Relaxed structures: Ba2AgO4

In Ba2AgO4, every Ag atom was replaced by Cu or Au. Each began in the structure of Ba2AgO4, and the atoms and the lattice relaxed within its symmetry.

Ba2AgO4 (I4/mmm), relaxed in vdW-DF3-opt2 (Quantum ESPRESSO):
{"group": "I4/mmm", "cell": {"a": 4.171, "c": 13.084}, "sites": [["Ag", "2a", 0, 0, 0], ["Ba", "4e", 0, 0, 0.3579], ["O", "4c", 0, 0.5, 0], ["O", "4e", 0, 0, 0.158]]}

Ba2AgO4 (I4/mmm), relaxed in LDA (VASP):
{"group": "I4/mmm", "cell": {"a": 4.081, "c": 12.766}, "sites": [["Ag", "2a", 0, 0, 0], ["Ba", "4e", 0, 0, 0.3571], ["O", "4c", 0, 0.5, 0], ["O", "4e", 0, 0, 0.158]]}

Ba2AgO4 (I4/mmm), relaxed in r2SCAN+D4 (VASP):
{"group": "I4/mmm", "cell": {"a": 4.146, "c": 13.026}, "sites": [["Ag", "2a", 0, 0, 0], ["Ba", "4e", 0, 0, 0.3574], ["O", "4c", 0, 0.5, 0], ["O", "4e", 0, 0, 0.1572]]}

Ba2AgO4 (I4/mmm), relaxed in HSE06 (our DFT code):
{"group": "I4/mmm", "cell": {"a": 4.157, "c": 12.982}, "sites": [["Ag", "2a", 0, 0, 0], ["Ba", "4e", 0, 0, 0.3581], ["O", "4c", 0, 0.5, 0], ["O", "4e", 0, 0, 0.1558]]}

Ba2AgO4 (I4/mmm), relaxed in WC (SIESTA):
{"group": "I4/mmm", "cell": {"a": 4.15, "c": 13.0}, "sites": [["Ag", "2a", 0, 0, 0], ["Ba", "4e", 0, 0, 0.3584], ["O", "4c", 0, 0.5, 0], ["O", "4e", 0, 0, 0.1593]]}

Ba2CuO4 (I4/mmm), relaxed in vdW-DF3-opt2 (Quantum ESPRESSO):
{"group": "I4/mmm", "cell": {"a": 4.016, "c": 12.925}, "sites": [["Ba", "4e", 0, 0, 0.358], ["Cu", "2a", 0, 0, 0], ["O", "4c", 0, 0.5, 0], ["O", "4e", 0, 0, 0.1488]]}

Ba2CuO4 (I4/mmm), relaxed in LDA (VASP):
{"group": "I4/mmm", "cell": {"a": 3.935, "c": 12.626}, "sites": [["Ba", "4e", 0, 0, 0.3573], ["Cu", "2a", 0, 0, 0], ["O", "4c", 0, 0.5, 0], ["O", "4e", 0, 0, 0.1495]]}

Ba2CuO4 (I4/mmm), relaxed in WC (SIESTA):
{"group": "I4/mmm", "cell": {"a": 3.994, "c": 12.849}, "sites": [["Ba", "4e", 0, 0, 0.3586], ["Cu", "2a", 0, 0, 0], ["O", "4c", 0, 0.5, 0], ["O", "4e", 0, 0, 0.1501]]}

Ba2AuO4 (I4/mmm), relaxed in vdW-DF3-opt2 (Quantum ESPRESSO):
{"group": "I4/mmm", "cell": {"a": 4.207, "c": 13.047}, "sites": [["Au", "2a", 0, 0, 0], ["Ba", "4e", 0, 0, 0.3574], ["O", "4c", 0, 0.5, 0], ["O", "4e", 0, 0, 0.158]]}

Ba2AuO4 (I4/mmm), relaxed in LDA (VASP):
{"group": "I4/mmm", "cell": {"a": 4.129, "c": 12.752}, "sites": [["Au", "2a", 0, 0, 0], ["Ba", "4e", 0, 0, 0.3568], ["O", "4c", 0, 0.5, 0], ["O", "4e", 0, 0, 0.1585]]}

Ba2AuO4 (I4/mmm), relaxed in r2SCAN+D4 (VASP):
{"group": "I4/mmm", "cell": {"a": 4.187, "c": 12.993}, "sites": [["Au", "2a", 0, 0, 0], ["Ba", "4e", 0, 0, 0.3571], ["O", "4c", 0, 0.5, 0], ["O", "4e", 0, 0, 0.1576]]}

Ba2AuO4 (I4/mmm), relaxed in HSE06 (our DFT code):
{"group": "I4/mmm", "cell": {"a": 4.189, "c": 12.953}, "sites": [["Au", "2a", 0, 0, 0], ["Ba", "4e", 0, 0, 0.3575], ["O", "4c", 0, 0.5, 0], ["O", "4e", 0, 0, 0.1561]]}

Ba2AuO4 (I4/mmm), relaxed in WC (SIESTA):
{"group": "I4/mmm", "cell": {"a": 4.188, "c": 12.956}, "sites": [["Au", "2a", 0, 0, 0], ["Ba", "4e", 0, 0, 0.3578], ["O", "4c", 0, 0.5, 0], ["O", "4e", 0, 0, 0.1593]]}

Ba2CuO4 (I4/mmm), held on the lattice of Ba2AgO4, relaxed in r2SCAN (our DFT code):
{"group": "I4/mmm", "cell": {"a": 4.16, "c": 13.058}, "sites": [["Ba", "4e", 0, 0, 0.3613], ["Cu", "2a", 0, 0, 0], ["O", "4c", 0, 0.5, 0], ["O", "4e", 0, 0, 0.1451]]}

Ba2CuO4 (I4/mmm), held on the lattice of Ba2AgO4, relaxed in PBEsol (our DFT code):
{"group": "I4/mmm", "cell": {"a": 4.131, "c": 12.889}, "sites": [["Ba", "4e", 0, 0, 0.361], ["Cu", "2a", 0, 0, 0], ["O", "4c", 0, 0.5, 0], ["O", "4e", 0, 0, 0.1471]]}

Ba2CuO4 (I4/mmm), held on the lattice of Ba2AgO4, relaxed in vdW-DF3-opt2 (Quantum ESPRESSO):
{"group": "I4/mmm", "cell": {"a": 4.171, "c": 13.085}, "sites": [["Ba", "4e", 0, 0, 0.361], ["Cu", "2a", 0, 0, 0], ["O", "4c", 0, 0.5, 0], ["O", "4e", 0, 0, 0.1468]]}

Ba2CuO4 (I4/mmm), held on the lattice of Ba2AgO4, relaxed in LDA (VASP):
{"group": "I4/mmm", "cell": {"a": 4.081, "c": 12.764}, "sites": [["Ba", "4e", 0, 0, 0.3601], ["Cu", "2a", 0, 0, 0], ["O", "4c", 0, 0.5, 0], ["O", "4e", 0, 0, 0.1478]]}

Ba2CuO4 (I4/mmm), held on the lattice of Ba2AgO4, relaxed in HSE06 (our DFT code):
{"group": "I4/mmm", "cell": {"a": 4.157, "c": 12.985}, "sites": [["Ba", "4e", 0, 0, 0.3616], ["Cu", "2a", 0, 0, 0], ["O", "4c", 0, 0.5, 0], ["O", "4e", 0, 0, 0.1442]]}

Ba2CuO4 (I4/mmm), held on the lattice of Ba2AgO4, relaxed in WC (SIESTA):
{"group": "I4/mmm", "cell": {"a": 4.15, "c": 13.001}, "sites": [["Ba", "4e", 0, 0, 0.3617], ["Cu", "2a", 0, 0, 0], ["O", "4c", 0, 0.5, 0], ["O", "4e", 0, 0, 0.1481]]}
